Tetragonal SrIr2SiGe from first principles

This crystal was modelled from SrRh2SiGe (I4mm) by rearranging the Si and Ge atoms into a pattern of space group Cm, then relaxing it anew from a structure of space group I4mm, then replacing Rh by Ir.

How was it computed?
PBEsol: plane-wave DFT (our DFT code), gave the structure
HSE06: hybrid DFT (our DFT code), relaxed for itself
MACE-MPA-0: machine-learned potential, relaxed for itself
r2SCAN: meta-GGA DFT (GPAW), relaxed for itself

Computing times, on virtual CPUs of a shared AMD EPYC server
Method | k-points | One run
PBEsol (our DFT code) | 9×9×9 | 38 s on 1 CPU
r2SCAN (GPAW) | 9×9×9 | not given
TM (VASP) | 9×9×9 | not given
HSE06 (our DFT code) | 7×7×7 | 49 s on 4 CPUs
MACE-MPA-0 | n/a | under 1 s on 1 CPU
One run is the wall time to compute the 5-atom cell from scratch, at fixed geometry with those k-points, plus any analysis of its bands, orbitals and charges, which differs between methods.

HSE06 tends to make a metal's bands too wide and its moments too large, so a GGA is often nearer to measurement. The density of states is a broadened average over interpolated bands, and can be 20% or more from the value at the Fermi level itself.

Where are the atoms?
{"space_group": "I4mm (No. 107)", "abc_angstrom": [4.138, 4.138, 10.5], "angles": [90, 90, 90], "sites": [["Si", "2a", 0, 0, 0.3657], ["Ge", "2a", 0, 0, 0.6251], ["Sr", "2a", 0, 0, 0.001], ["Ir", "4b", 0, 0.5, 0.2551]]}

What does the calculation predict?
Property | Method and value
Formation energy (eV/atom) | PBEsol gives −0.784, HSE06 gives −0.880, MACE-MPA-0 gives −0.764, r2SCAN gives −0.841
Volume per atom (Å³) | PBEsol gives 17.98, HSE06 gives 18.22, MACE-MPA-0 gives 19.01, r2SCAN gives 18.50
Bulk modulus (GPa) | PBEsol gives 118, HSE06 gives 116, MACE-MPA-0 gives 85
Density of states at E_F (states/eV per atom) | PBEsol gives 0.27, HSE06 gives 0.20, r2SCAN gives 0.24
Shear modulus (GPa) | PBEsol gives 84, HSE06 gives 90, MACE-MPA-0 gives 60
Debye temperature from elasticity (K) | PBEsol gives 353, HSE06 gives 366, MACE-MPA-0 gives 301

It has no band gap in PBEsol. It has none in HSE06 either.

What is known of its stability?
At 0 K, PBEsol finds no imaginary vibration at the zone centre.